Relaxed structures: HgF2

Hydrostatic pressure was applied to HgF2. The atoms and the lattice relaxed at each pressure.

HgF2 (Fm-3m), at 2.5 GPa, relaxed in PBEsol (VASP):
{"group": "Fm-3m", "cell": {"a": 5.506}, "sites": [["F", "8c", 0.25, 0.25, 0.25], ["Hg", "4a", 0, 0, 0]]}

HgF2 (Fm-3m), at 5 GPa, relaxed in PBEsol (VASP):
{"group": "Fm-3m", "cell": {"a": 5.468}, "sites": [["F", "8c", 0.25, 0.25, 0.25], ["Hg", "4a", 0, 0, 0]]}

HgF2 (Fm-3m), at 10 GPa, relaxed in PBEsol (VASP):
{"group": "Fm-3m", "cell": {"a": 5.403}, "sites": [["F", "8c", 0.25, 0.25, 0.25], ["Hg", "4a", 0, 0, 0]]}
